Relaxed structures: Mg2Gd3In

In Mg2Gd3In, every In atom was replaced by Cd, Sn or Pb. Each began in the structure of Mg2Gd3In, and the atoms and the lattice relaxed within its symmetry.

Mg2Gd3Cd (Cmmm), held on the lattice of Mg2Gd3In, spin-polarized, relaxed in PBEsol (VASP):
{"group": "Cmmm", "cell": {"a": 5.283, "b": 15.885, "c": 3.809}, "sites": [["Cd", "2c", 0, 0.5, 0.5], ["Gd", "2a", 0, 0, 0], ["Gd", "4i", 0, 0.337, 0], ["Mg", "4j", 0, 0.1702, 0.5]]}
